Relaxed structures: C5H5NO3S

Hydrostatic pressure was applied to C5H5NO3S. The atoms and the lattice relaxed at each pressure.

C5H5NO3S (P21/c), relaxed in r2SCAN+rVV10:
{"group": "P2_1/c", "cell": {"a": 5.202, "b": 15.152, "c": 7.743, "beta": 112.11}, "sites": [["C", "4e", 0.2527, 0.0848, 0.1585], ["C", "4e", 0.2594, 0.6652, 0.12], ["C", "4e", 0.3328, 0.6652, 0.3101], ["C", "4e", 0.3375, 0.0858, 0.3499], ["C", "4e", 0.4222, 0.1241, 0.0785], ["H", "4e", 0.0576, 0.0543, 0.0756], ["H", "4e", 0.0725, 0.6956, 0.0234], ["H", "4e", 0.1969, 0.6963, 0.3682], ["H", "4e", 0.2197, 0.0557, 0.4237], ["H", "4e", 0.372, 0.6255, 0.9022], ["N", "4e", 0.4231, 0.6249, 0.0457], ["O", "4e", 0.1542, 0.0501, 0.7547], ["O", "4e", 0.1859, 0.211, 0.7757], ["O", "4e", 0.4029, 0.6235, 0.6892], ["S", "4e", 0.3283, 0.1266, 0.8318]]}

C5H5NO3S (P21/c), relaxed in HSE06+D3(BJ):
{"group": "P2_1/c", "cell": {"a": 5.287, "b": 15.359, "c": 7.727, "beta": 112.35}, "sites": [["C", "4e", 0.2515, 0.0857, 0.1542], ["C", "4e", 0.2702, 0.6633, 0.1187], ["C", "4e", 0.3313, 0.0862, 0.3454], ["C", "4e", 0.338, 0.6638, 0.3086], ["C", "4e", 0.4208, 0.1244, 0.077], ["H", "4e", 0.0599, 0.0561, 0.0686], ["H", "4e", 0.0868, 0.6928, 0.0196], ["H", "4e", 0.2014, 0.6943, 0.3641], ["H", "4e", 0.2124, 0.0564, 0.4164], ["H", "4e", 0.3876, 0.6251, 0.9042], ["N", "4e", 0.4345, 0.6243, 0.0477], ["O", "4e", 0.1605, 0.0511, 0.7547], ["O", "4e", 0.185, 0.2091, 0.773], ["O", "4e", 0.4095, 0.6248, 0.6912], ["S", "4e", 0.3279, 0.127, 0.8303]]}

C5H5NO3S (P21/c), at 2 GPa, relaxed in r2SCAN+D3(BJ):
{"group": "P2_1/c", "cell": {"a": 5.024, "b": 14.699, "c": 7.657, "beta": 111.49}, "sites": [["C", "4e", 0.2401, 0.6674, 0.1275], ["C", "4e", 0.2572, 0.0834, 0.1572], ["C", "4e", 0.32, 0.667, 0.3188], ["C", "4e", 0.3489, 0.0848, 0.35], ["C", "4e", 0.4287, 0.1238, 0.073], ["H", "4e", 0.0472, 0.6992, 0.0338], ["H", "4e", 0.0563, 0.0517, 0.0774], ["H", "4e", 0.1831, 0.699, 0.3805], ["H", "4e", 0.2306, 0.0537, 0.4272], ["H", "4e", 0.3481, 0.6256, 0.904], ["N", "4e", 0.4044, 0.6254, 0.0488], ["O", "4e", 0.1589, 0.0462, 0.748], ["O", "4e", 0.1923, 0.2118, 0.7668], ["O", "4e", 0.3827, 0.6213, 0.6927], ["S", "4e", 0.3372, 0.125, 0.826]]}

C5H5NO3S (P21/c), at 2 GPa, relaxed in rVV10:
{"group": "P2_1/c", "cell": {"a": 5.053, "b": 14.767, "c": 7.723, "beta": 111.57}, "sites": [["C", "4e", 0.2404, 0.6674, 0.1277], ["C", "4e", 0.2566, 0.0836, 0.1552], ["C", "4e", 0.3194, 0.6673, 0.3186], ["C", "4e", 0.3469, 0.0845, 0.3477], ["C", "4e", 0.4294, 0.1241, 0.0725], ["H", "4e", 0.0475, 0.6992, 0.0334], ["H", "4e", 0.0554, 0.052, 0.0745], ["H", "4e", 0.1814, 0.6995, 0.3792], ["H", "4e", 0.2274, 0.0531, 0.4236], ["H", "4e", 0.3498, 0.6252, 0.905], ["N", "4e", 0.4059, 0.6252, 0.05], ["O", "4e", 0.1613, 0.045, 0.7462], ["O", "4e", 0.1931, 0.2123, 0.7637], ["O", "4e", 0.3762, 0.6211, 0.6917], ["S", "4e", 0.3397, 0.1248, 0.825]]}

C5H5NO3S (P21/c), at 2 GPa, relaxed in r2SCAN+rVV10:
{"group": "P2_1/c", "cell": {"a": 5.01, "b": 14.664, "c": 7.656, "beta": 111.49}, "sites": [["C", "4e", 0.2373, 0.668, 0.1281], ["C", "4e", 0.2582, 0.0834, 0.1577], ["C", "4e", 0.3185, 0.6674, 0.3196], ["C", "4e", 0.3512, 0.0851, 0.3508], ["C", "4e", 0.4295, 0.1238, 0.0729], ["H", "4e", 0.0435, 0.7, 0.0349], ["H", "4e", 0.0566, 0.0513, 0.0785], ["H", "4e", 0.1816, 0.6993, 0.382], ["H", "4e", 0.2333, 0.0538, 0.4287], ["H", "4e", 0.3437, 0.6261, 0.9036], ["N", "4e", 0.4013, 0.626, 0.0487], ["O", "4e", 0.159, 0.0457, 0.7478], ["O", "4e", 0.1932, 0.2117, 0.7662], ["O", "4e", 0.3807, 0.6207, 0.6925], ["S", "4e", 0.3381, 0.1246, 0.8258]]}

C5H5NO3S (P21/c), at 2 GPa, relaxed in HSE06+D3(BJ):
{"group": "P2_1/c", "cell": {"a": 5.058, "b": 14.789, "c": 7.643, "beta": 111.57}, "sites": [["C", "4e", 0.2488, 0.6662, 0.1262], ["C", "4e", 0.2541, 0.084, 0.1544], ["C", "4e", 0.3242, 0.6662, 0.3174], ["C", "4e", 0.3422, 0.0849, 0.347], ["C", "4e", 0.4265, 0.1241, 0.0724], ["H", "4e", 0.0546, 0.0529, 0.0726], ["H", "4e", 0.058, 0.6976, 0.0307], ["H", "4e", 0.1857, 0.698, 0.3771], ["H", "4e", 0.2222, 0.0537, 0.4221], ["H", "4e", 0.3614, 0.6254, 0.9051], ["N", "4e", 0.4144, 0.6249, 0.0501], ["O", "4e", 0.1623, 0.0471, 0.7483], ["O", "4e", 0.1885, 0.2109, 0.766], ["O", "4e", 0.3883, 0.6231, 0.6938], ["S", "4e", 0.3353, 0.1257, 0.8255]]}

C5H5NO3S (P21/c), at 4 GPa, relaxed in r2SCAN+D3(BJ):
{"group": "P2_1/c", "cell": {"a": 4.903, "b": 14.405, "c": 7.59, "beta": 111.2}, "sites": [["C", "4e", 0.2296, 0.6695, 0.1306], ["C", "4e", 0.2569, 0.0827, 0.1573], ["C", "4e", 0.314, 0.6685, 0.3231], ["C", "4e", 0.3535, 0.0846, 0.3516], ["C", "4e", 0.4302, 0.1236, 0.0705], ["H", "4e", 0.0321, 0.7023, 0.0385], ["H", "4e", 0.0517, 0.05, 0.0794], ["H", "4e", 0.176, 0.7009, 0.3872], ["H", "4e", 0.235, 0.0527, 0.4311], ["H", "4e", 0.334, 0.6263, 0.9029], ["N", "4e", 0.3945, 0.6264, 0.0491], ["O", "4e", 0.1614, 0.0436, 0.7431], ["O", "4e", 0.1967, 0.2122, 0.761], ["O", "4e", 0.3679, 0.6196, 0.6921], ["S", "4e", 0.3427, 0.1238, 0.8231]]}

C5H5NO3S (P21/c), at 4 GPa, relaxed in rVV10:
{"group": "P2_1/c", "cell": {"a": 4.941, "b": 14.446, "c": 7.653, "beta": 111.21}, "sites": [["C", "4e", 0.2313, 0.6691, 0.1314], ["C", "4e", 0.255, 0.0829, 0.1552], ["C", "4e", 0.315, 0.6686, 0.3235], ["C", "4e", 0.3501, 0.0843, 0.349], ["C", "4e", 0.4295, 0.1239, 0.0696], ["H", "4e", 0.0338, 0.7017, 0.0388], ["H", "4e", 0.0496, 0.0506, 0.0763], ["H", "4e", 0.1763, 0.7012, 0.3867], ["H", "4e", 0.2304, 0.0522, 0.4275], ["H", "4e", 0.3371, 0.6255, 0.9043], ["N", "4e", 0.3973, 0.6258, 0.0506], ["O", "4e", 0.1621, 0.0426, 0.7408], ["O", "4e", 0.1964, 0.2132, 0.7584], ["O", "4e", 0.364, 0.6197, 0.6921], ["S", "4e", 0.3434, 0.1238, 0.8219]]}

C5H5NO3S (P21/c), at 4 GPa, relaxed in r2SCAN+rVV10:
{"group": "P2_1/c", "cell": {"a": 4.892, "b": 14.381, "c": 7.588, "beta": 111.19}, "sites": [["C", "4e", 0.2278, 0.6699, 0.1311], ["C", "4e", 0.2572, 0.0827, 0.1576], ["C", "4e", 0.3132, 0.6688, 0.3238], ["C", "4e", 0.3548, 0.0848, 0.3521], ["C", "4e", 0.4305, 0.1236, 0.0704], ["H", "4e", 0.0294, 0.7029, 0.0394], ["H", "4e", 0.0513, 0.0498, 0.0801], ["H", "4e", 0.1752, 0.7011, 0.3885], ["H", "4e", 0.2365, 0.0528, 0.4322], ["H", "4e", 0.3309, 0.6266, 0.9027], ["N", "4e", 0.3925, 0.6267, 0.049], ["O", "4e", 0.1615, 0.0431, 0.7428], ["O", "4e", 0.1975, 0.2122, 0.7604], ["O", "4e", 0.366, 0.6192, 0.6919], ["S", "4e", 0.3435, 0.1235, 0.8229]]}

C5H5NO3S (P21/c), at 4 GPa, relaxed in HSE06+D3(BJ):
{"group": "P2_1/c", "cell": {"a": 4.928, "b": 14.443, "c": 7.575, "beta": 111.2}, "sites": [["C", "4e", 0.2362, 0.6682, 0.1308], ["C", "4e", 0.2545, 0.0831, 0.1542], ["C", "4e", 0.317, 0.6677, 0.3232], ["C", "4e", 0.3483, 0.0845, 0.3483], ["C", "4e", 0.4285, 0.1238, 0.0691], ["H", "4e", 0.0403, 0.7007, 0.0373], ["H", "4e", 0.0499, 0.0512, 0.0747], ["H", "4e", 0.1777, 0.7, 0.3858], ["H", "4e", 0.2281, 0.0525, 0.4262], ["H", "4e", 0.3448, 0.6258, 0.905], ["N", "4e", 0.4023, 0.6257, 0.0512], ["O", "4e", 0.1627, 0.0445, 0.7426], ["O", "4e", 0.193, 0.2119, 0.76], ["O", "4e", 0.3741, 0.6212, 0.6948], ["S", "4e", 0.3403, 0.1246, 0.8218]]}

C5H5NO3S (P21/c), at 6 GPa, relaxed in r2SCAN+D3(BJ):
{"group": "P2_1/c", "cell": {"a": 4.814, "b": 14.179, "c": 7.534, "beta": 111.01}, "sites": [["C", "4e", 0.2232, 0.6709, 0.1321], ["C", "4e", 0.255, 0.0822, 0.1577], ["C", "4e", 0.3107, 0.6696, 0.3255], ["C", "4e", 0.3549, 0.0845, 0.3531], ["C", "4e", 0.4302, 0.1234, 0.0691], ["H", "4e", 0.0221, 0.7044, 0.041], ["H", "4e", 0.0465, 0.0488, 0.081], ["H", "4e", 0.1717, 0.7022, 0.3913], ["H", "4e", 0.236, 0.0521, 0.4343], ["H", "4e", 0.3252, 0.6266, 0.9013], ["N", "4e", 0.3889, 0.6271, 0.0486], ["O", "4e", 0.1633, 0.0418, 0.739], ["O", "4e", 0.2005, 0.2129, 0.7573], ["O", "4e", 0.3564, 0.6186, 0.6906], ["S", "4e", 0.3468, 0.123, 0.8214]]}

C5H5NO3S (P21/c), at 6 GPa, relaxed in r2SCAN+rVV10:
{"group": "P2_1/c", "cell": {"a": 4.806, "b": 14.163, "c": 7.532, "beta": 111.01}, "sites": [["C", "4e", 0.2215, 0.6714, 0.1331], ["C", "4e", 0.2554, 0.0822, 0.1577], ["C", "4e", 0.3102, 0.6699, 0.3267], ["C", "4e", 0.3565, 0.0847, 0.3534], ["C", "4e", 0.4303, 0.1234, 0.0686], ["H", "4e", 0.0196, 0.705, 0.0424], ["H", "4e", 0.0462, 0.0487, 0.0814], ["H", "4e", 0.1713, 0.7023, 0.3932], ["H", "4e", 0.2379, 0.0522, 0.4352], ["H", "4e", 0.322, 0.6271, 0.9014], ["N", "4e", 0.3868, 0.6275, 0.0489], ["O", "4e", 0.1631, 0.0412, 0.7385], ["O", "4e", 0.2008, 0.2126, 0.756], ["O", "4e", 0.3551, 0.618, 0.691], ["S", "4e", 0.3471, 0.1226, 0.8208]]}

C5H5NO3S (P21/c), at 6 GPa, relaxed in HSE06+D3(BJ):
{"group": "P2_1/c", "cell": {"a": 4.833, "b": 14.197, "c": 7.519, "beta": 110.99}, "sites": [["C", "4e", 0.2291, 0.6696, 0.1321], ["C", "4e", 0.2526, 0.0824, 0.1549], ["C", "4e", 0.3133, 0.6688, 0.3254], ["C", "4e", 0.35, 0.0841, 0.3501], ["C", "4e", 0.4285, 0.1236, 0.0679], ["H", "4e", 0.0294, 0.7028, 0.0397], ["H", "4e", 0.0444, 0.0499, 0.0767], ["H", "4e", 0.173, 0.7015, 0.3899], ["H", "4e", 0.2292, 0.0517, 0.4298], ["H", "4e", 0.3353, 0.6259, 0.9032], ["N", "4e", 0.3961, 0.6261, 0.0505], ["O", "4e", 0.1639, 0.0427, 0.7388], ["O", "4e", 0.197, 0.2128, 0.7566], ["O", "4e", 0.3624, 0.62, 0.6931], ["S", "4e", 0.3443, 0.1238, 0.8204]]}
